Relaxed structures: Li8Pb3

In Li8Pb3, one Pb atom in 9 (14-fold site) was replaced by Ge or Cd. All runs used one cell of 33 atoms, in which the atoms and the lattice relaxed.

Li8Pb3 (C2/m), relaxed in r2SCAN:
{"group": "C2/m", "cell": {"a": 8.222, "b": 4.737, "c": 11.024, "beta": 104.51}, "sites": [["Li", "4i", 0.0885, 0, 0.265], ["Li", "4i", 0.1381, 0.5, 0.9141], ["Li", "4i", 0.1784, 0, 0.5361], ["Li", "4i", 0.2274, 0.5, 0.1814], ["Pb", "2a", 0, 0, 0], ["Pb", "4i", 0.0468, 0.5, 0.6422]]}

Li8Pb3 (C2/m), relaxed in PBEsol:
{"group": "C2/m", "cell": {"a": 8.159, "b": 4.7, "c": 10.952, "beta": 104.49}, "sites": [["Li", "4i", 0.0887, 0, 0.2654], ["Li", "4i", 0.1381, 0.5, 0.9142], ["Li", "4i", 0.1782, 0, 0.5355], ["Li", "4i", 0.2275, 0.5, 0.1817], ["Pb", "2a", 0, 0, 0], ["Pb", "4i", 0.0472, 0.5, 0.6432]]}

Li8Pb3 (C2/m), relaxed in HSE06:
{"group": "C2/m", "cell": {"a": 8.21, "b": 4.728, "c": 10.998, "beta": 104.57}, "sites": [["Li", "4i", 0.0882, 0, 0.2643], ["Li", "4i", 0.138, 0.5, 0.9135], ["Li", "4i", 0.1779, 0, 0.5344], ["Li", "4i", 0.227, 0.5, 0.1804], ["Pb", "2a", 0, 0, 0], ["Pb", "4i", 0.0468, 0.5, 0.6415]]}

Ge substituting for Pb (14-fold site) in Li8Pb3 (C2/m), 1 in 9, relaxed in r2SCAN:
33
Lattice="-7.0734 -4.0839 -0.0156 7.0627 -4.0653 0.0078 2.3755 1.3715 10.5812" pbc="T T T"
Pb 2.374 -4.097 0.007
Pb -2.371 -4.044 -0.001
Pb -0.013 -0.008 0.011
Li -0.01 -5.427 0.885
Li 2.358 -1.361 0.893
Li -2.349 -1.356 1.111
Li -4.799 -2.771 1.889
Li 0.083 -2.761 1.935
Li 4.713 -2.613 1.943
Li 2.491 -4.152 2.84
Li -2.361 -3.915 2.832
Li -0.128 -0.074 2.856
Pb -0.007 -5.426 3.766
Pb 2.36 -1.358 3.774
Ge -2.358 -1.361 3.871
Li -4.615 -2.665 4.824
Li -0.098 -2.653 4.845
Li 4.716 -2.824 4.852
Li -2.351 -4.117 5.616
Li 2.322 -4.042 5.623
Li 0.054 0.031 5.676
Pb -2.356 -1.36 6.672
Pb 0.007 -5.41 6.787
Pb 2.38 -1.354 6.794
Li -4.708 -2.718 7.748
Li -0.003 -2.679 7.757
Li 4.741 -2.728 7.765
Li -2.347 -4.09 8.619
Li 2.348 -4.052 8.627
Li 0.038 0.022 8.777
Li -2.359 -1.362 9.613
Li 0.008 -5.406 9.67
Li 2.385 -1.355 9.678

Ge substituting for Pb (14-fold site) in Li8Pb3 (C2/m), 1 in 9, relaxed in PBEsol:
33
Lattice="-7.0209 -4.0535 -0.0158 7.0089 -4.0328 0.0079 2.3581 1.3615 10.5117" pbc="T T T"
Pb 2.357 -4.066 0.008
Pb -2.355 -4.012 0
Pb -0.014 -0.008 0.012
Li -0.012 -5.384 0.878
Li 2.34 -1.351 0.886
Li -2.332 -1.346 1.101
Li -4.753 -2.744 1.882
Li 0.07 -2.733 1.927
Li 4.678 -2.605 1.935
Li 2.468 -4.118 2.827
Li -2.344 -3.89 2.819
Li -0.124 -0.071 2.841
Pb -0.007 -5.385 3.73
Pb 2.341 -1.346 3.738
Ge -2.339 -1.351 3.83
Li 4.68 -2.796 4.828
Li -4.584 -2.646 4.8
Li -0.094 -2.635 4.82
Li -2.334 -4.084 5.576
Li 2.305 -4.012 5.584
Li 0.052 0.03 5.631
Pb -2.337 -1.349 6.639
Pb 0.006 -5.37 6.753
Pb 2.361 -1.342 6.761
Li -4.67 -2.696 7.693
Li -0.003 -2.66 7.702
Li 4.704 -2.706 7.71
Li -2.329 -4.057 8.561
Li 2.331 -4.022 8.568
Li 0.036 0.021 8.702
Li -2.342 -1.352 9.545
Li 0.008 -5.362 9.607
Li 2.369 -1.345 9.615

Ge substituting for Pb (14-fold site) in Li8Pb3 (C2/m), 1 in 9, relaxed in HSE06:
33
Lattice="-7.0621 -4.0773 -0.0179 7.0495 -4.0554 0.009 2.3743 1.3708 10.5565" pbc="T T T"
Pb 2.371 -4.088 0.008
Pb -2.368 -4.035 -0.001
Pb -0.016 -0.009 0.012
Li -0.01 -5.415 0.887
Li 2.355 -1.357 0.895
Li -2.345 -1.354 1.118
Li -4.788 -2.764 1.877
Li 0.078 -2.752 1.92
Li 4.705 -2.611 1.928
Li 2.487 -4.143 2.827
Li -2.357 -3.907 2.818
Li -0.127 -0.073 2.842
Pb -0.006 -5.414 3.759
Pb 2.358 -1.353 3.768
Ge -2.352 -1.358 3.875
Li -4.614 -2.664 4.826
Li -0.089 -2.652 4.847
Li 4.708 -2.807 4.855
Li -2.346 -4.099 5.58
Li 2.326 -4.038 5.589
Li 0.047 0.027 5.639
Pb -2.352 -1.358 6.659
Pb 0.007 -5.398 6.759
Pb 2.378 -1.351 6.768
Li -4.702 -2.715 7.738
Li 0 -2.673 7.747
Li 4.735 -2.719 7.756
Li -2.341 -4.078 8.608
Li 2.347 -4.044 8.617
Li 0.038 0.022 8.768
Li 0.009 -5.392 9.638
Li -2.355 -1.36 9.584
Li 2.384 -1.352 9.647

Cd substituting for Pb (14-fold site) in Li8Pb3 (C2/m), 1 in 9, relaxed in r2SCAN:
33
Lattice="-7.0768 -4.0858 0.025 7.0891 -4.1071 -0.0125 2.3307 1.3456 10.6688" pbc="T T T"
Pb -7.066 -4.079 0.025
Pb -2.368 -4.091 0.016
Pb 2.362 -4.112 0.004
Li -0.004 -5.459 0.915
Li 2.36 -1.381 0.903
Li -2.351 -1.357 0.955
Li -4.712 -2.72 1.849
Li -0.008 -2.73 1.941
Li 4.721 -2.749 1.929
Li -2.374 -4.1 2.842
Li 2.351 -4.113 2.83
Li 0.02 0.012 2.833
Pb -0.01 -5.463 3.841
Cd -2.357 -1.361 3.813
Pb 2.353 -1.384 3.829
Li 4.713 -2.752 4.983
Li -4.727 -2.729 4.976
Li -0.014 -2.735 4.996
Li -2.374 -4.136 5.782
Li 2.32 -4.095 5.77
Li 0.015 0.008 5.782
Pb -2.378 -1.373 6.737
Pb -0.011 -5.473 6.914
Pb 2.344 -1.381 6.901
Li 4.711 -2.803 7.82
Li -4.704 -2.716 7.835
Li -0.06 -2.711 7.833
Li -2.377 -4.137 8.736
Li 2.318 -4.098 8.723
Li 0.007 0.004 8.762
Li -2.383 -1.376 9.676
Li -0.019 -5.477 9.79
Li 2.337 -1.385 9.778

Cd substituting for Pb (14-fold site) in Li8Pb3 (C2/m), 1 in 9, relaxed in PBEsol:
33
Lattice="-7.0229 -4.0547 0.0213 7.0335 -4.0729 -0.0107 2.3168 1.3376 10.587" pbc="T T T"
Pb -2.35 -4.057 0.015
Pb 2.344 -4.08 0.004
Pb -7.013 -4.049 0.022
Li -0.004 -5.415 0.908
Li 2.342 -1.369 0.897
Li -2.333 -1.347 0.956
Li -4.682 -2.703 1.853
Li -0.001 -2.712 1.932
Li 4.684 -2.718 1.921
Li -2.355 -4.052 2.828
Li 2.347 -4.086 2.817
Li 0.005 0.003 2.821
Pb -0.008 -5.419 3.799
Cd -2.34 -1.351 3.774
Pb 2.337 -1.371 3.788
Li -4.68 -2.702 4.934
Li 4.678 -2.738 4.942
Li -0.022 -2.707 4.952
Li -2.354 -4.106 5.721
Li 2.301 -4.058 5.711
Li 0.02 0.011 5.721
Pb -2.357 -1.361 6.694
Pb -0.009 -5.427 6.865
Pb 2.329 -1.367 6.854
Li 4.677 -2.774 7.756
Li -4.668 -2.695 7.768
Li -0.053 -2.69 7.767
Li -2.357 -4.097 8.664
Li 2.307 -4.066 8.653
Li 0.005 0.003 8.69
Li -2.362 -1.364 9.606
Li -0.017 -5.431 9.714
Li 2.322 -1.372 9.704

Cd substituting for Pb (14-fold site) in Li8Pb3 (C2/m), 1 in 9, relaxed in HSE06:
33
Lattice="-7.0613 -4.0768 0.031 7.0767 -4.1035 -0.0155 2.3187 1.3387 10.6541" pbc="T T T"
Pb -2.362 -4.087 0.019
Pb 2.356 -4.106 0.004
Li -0.003 -5.451 0.922
Li -2.346 -1.355 0.941
Li 2.354 -1.381 0.906
Li -4.701 -2.714 1.829
Li -0.009 -2.727 1.923
Li 4.711 -2.748 1.908
Li -2.37 -4.108 2.833
Li 2.334 -4.102 2.818
Li 0.032 0.018 2.819
Pb -0.01 -5.456 3.847
Cd -2.354 -1.359 3.812
Pb 2.346 -1.384 3.832
Li -4.728 -2.73 5.002
Li -0.009 -2.739 5.016
Li 4.7 -2.741 5.001
Li -2.371 -4.128 5.773
Li 2.316 -4.093 5.758
Li 0.009 0.005 5.765
Pb -2.376 -1.372 6.737
Pb -0.013 -5.467 6.904
Pb 2.335 -1.381 6.888
Li 4.698 -2.805 7.815
Li -4.697 -2.712 7.836
Li -0.065 -2.709 7.831
Li -2.376 -4.13 8.736
Li 2.312 -4.096 8.72
Li -0.001 0 8.747
Li -2.381 -1.375 9.661
Li -0.023 -5.474 9.774
Li 2.325 -1.386 9.759
Pb -4.73 -2.731 10.684
